Relaxed structures: Sc6ZnBi2

One point defect at a time was put into Sc6ZnBi2: Zn-on-Bi antisite; H interstitial. The perfect cell has 27 atoms. Its lattice was held, and the atoms relaxed.

Sc6ZnBi2 (started in P-62m), relaxed in PBEsol:
{"group": "P31m", "cell": {"a": 7.783, "c": 3.897}, "sites": [["Bi", "2b", "1/3", "2/3", 0.4999], ["Sc", "3c", 0, 0.2467, 0.5001], ["Sc", "3c", 0, 0.6091, 0.9999], ["Zn", "1a", 0, 0, 0]]}

Sc6ZnBi2 (P-62m), relaxed in r2SCAN+SOC:
{"group": "P-62m", "cell": {"a": 7.83, "c": 3.966}, "sites": [["Bi", "2d", "1/3", "2/3", 0.5], ["Sc", "3f", 0, 0.6126, 0], ["Sc", "3g", 0, 0.2483, 0.5], ["Zn", "1a", 0, 0, 0]]}

A neutral Zn-on-Bi antisite in Sc6ZnBi2 (P-62m), 27-atom cell, relaxed in r2SCAN:
{"group": "R3", "cell": {"a": 13.565, "c": 11.923}, "sites": [["Bi", "3a", 0, 0, 0.1691], ["Bi", "3a", 0, 0, 0.8303], ["Bi", "9b", 0.003, 0.668, 0.8334], ["Sc", "9b", 0.072, 0.8713, 0.6624], ["Sc", "9b", 0.0723, 0.8722, 0.3396], ["Sc", "9b", 0.0747, 0.8707, 0.9985], ["Sc", "9b", 0.1634, 0.4149, 0.8307], ["Sc", "9b", 0.1645, 0.4154, 0.5003], ["Sc", "9b", 0.1724, 0.4258, 0.1684], ["Zn", "3a", 0, 0, 0.5014], ["Zn", "9b", 0.0033, 0.3361, 0.9999]]}

A neutral Zn-on-Bi antisite in Sc6ZnBi2 (P-62m), 27-atom cell, relaxed in PBEsol:
{"group": "R3", "cell": {"a": 13.48, "c": 11.69}, "sites": [["Bi", "3a", 0, 0, 0.1695], ["Bi", "3a", 0, 0, 0.8293], ["Bi", "9b", 0.0032, 0.6679, 0.8334], ["Sc", "9b", 0.0704, 0.8698, 0.6627], ["Sc", "9b", 0.0708, 0.8712, 0.3395], ["Sc", "9b", 0.0733, 0.87, 0.9982], ["Sc", "9b", 0.1628, 0.4148, 0.8297], ["Sc", "9b", 0.1638, 0.4147, 0.5009], ["Sc", "9b", 0.1717, 0.4253, 0.1688], ["Zn", "3a", 0, 0, 0.5021], ["Zn", "9b", 0.0041, 0.337, 0.9999]]}

A neutral Zn-on-Bi antisite in Sc6ZnBi2 (P-62m), 27-atom cell, relaxed in r2SCAN+SOC:
{"group": "R3", "cell": {"a": 13.562, "c": 11.897}, "sites": [["Bi", "3a", 0, 0, 0.4967], ["Bi", "3a", 0, 0, 0.8361], ["Bi", "9b", 0.0031, 0.668, 0.5], ["Sc", "9b", 0.0723, 0.8713, 0.3287], ["Sc", "9b", 0.0724, 0.8721, 0.0065], ["Sc", "9b", 0.075, 0.8709, 0.6652], ["Sc", "9b", 0.1636, 0.415, 0.4975], ["Sc", "9b", 0.1647, 0.4155, 0.1666], ["Sc", "9b", 0.1721, 0.4253, 0.8352], ["Zn", "3a", 0, 0, 0.1682], ["Zn", "9b", 0.0031, 0.3356, 0.6666]]}

A neutral H interstitial in Sc6ZnBi2 (P-62m), 27-atom cell, relaxed in r2SCAN:
28
Lattice="7.8316 0 3.9742 -3.9158 6.7824 3.9742 -3.9158 -6.7824 3.9742" pbc="T T T"
Sc -1.009 -1.665 1.878
Sc -1.009 1.665 1.878
Sc 1.903 0 1.966
Sc 4.745 0 3.849
Sc -2.438 -4.137 3.901
Sc 1.465 -2.649 3.926
Sc -3.068 0 3.897
Zn -0.075 0 3.907
Sc 1.465 2.649 3.926
Sc -2.438 4.137 3.901
Bi -0.076 -4.487 5.897
Bi -3.955 -2.261 5.898
Bi 3.885 -2.265 5.875
Sc -1.017 -1.657 5.932
Sc 1.913 0 5.855
Sc -1.017 1.657 5.932
Bi -3.955 2.261 5.898
Bi 3.885 2.265 5.875
Bi -0.076 4.487 5.897
Sc 1.507 -2.647 7.854
Sc -3.094 0 7.937
Zn 0.042 0 7.867
Sc 1.507 2.647 7.854
Sc -0.988 -1.641 9.862
H -2.15 0 9.866
Sc 1.922 0 9.854
Sc -0.988 1.641 9.862
Zn 0.053 0 11.859

A neutral H interstitial in Sc6ZnBi2 (P-62m), 27-atom cell, relaxed in PBEsol:
28
Lattice="7.7829 0 3.8968 -3.8914 6.7402 3.8968 -3.8914 -6.7402 3.8968" pbc="T T T"
Sc -0.993 -1.653 1.845
Sc -0.993 1.653 1.845
Sc 1.883 0 1.924
Sc -2.41 -4.098 3.823
Sc 1.469 -2.646 3.847
Sc -3.068 0 3.822
Zn -0.075 0 3.83
Sc 4.702 0 3.768
Sc 1.469 2.646 3.847
Sc -2.41 4.098 3.823
Sc 1.887 0 5.743
Bi -0.072 -4.461 5.783
Bi -3.927 -2.244 5.782
Bi 3.865 -2.244 5.761
Sc -1.003 -1.643 5.813
Sc -1.003 1.643 5.813
Bi -3.927 2.244 5.782
Bi 3.865 2.244 5.761
Bi -0.072 4.461 5.783
Sc 1.507 -2.642 7.707
Zn 0.028 0 7.717
Sc 1.507 2.642 7.707
Sc -3.089 0 7.788
Sc -0.983 -1.64 9.67
H -2.144 0 9.673
Sc 1.895 0 9.665
Sc -0.983 1.64 9.67
Zn 0.035 0 11.625

A neutral H interstitial in Sc6ZnBi2 (P-62m), 27-atom cell, relaxed in r2SCAN+SOC:
28
Lattice="7.8299 0 3.9656 -3.9149 6.7809 3.9656 -3.9149 -6.7809 3.9656" pbc="T T T"
Sc -1.01 -1.666 1.876
Sc -1.01 1.666 1.876
Sc 1.905 0 1.964
Sc 4.747 0 3.842
Sc -2.44 -4.14 3.892
Sc 1.463 -2.646 3.918
Sc -3.064 0 3.889
Zn -0.077 0 3.899
Sc 1.463 2.646 3.918
Sc -2.44 4.14 3.892
Sc 1.916 0 5.837
Bi -0.076 -4.486 5.884
Bi -3.954 -2.262 5.884
Bi 3.883 -2.263 5.863
Sc -1.018 -1.658 5.919
Sc -1.018 1.658 5.919
Bi -3.954 2.262 5.884
Bi 3.883 2.263 5.863
Bi -0.076 4.486 5.884
Sc 1.502 -2.642 7.839
Zn 0.046 0 7.849
Sc 1.502 2.642 7.839
Sc -3.089 0 7.918
Sc -0.988 -1.643 9.839
H -2.146 0 9.844
Sc 1.925 0 9.835
Sc -0.988 1.643 9.839
Zn 0.053 0 11.835
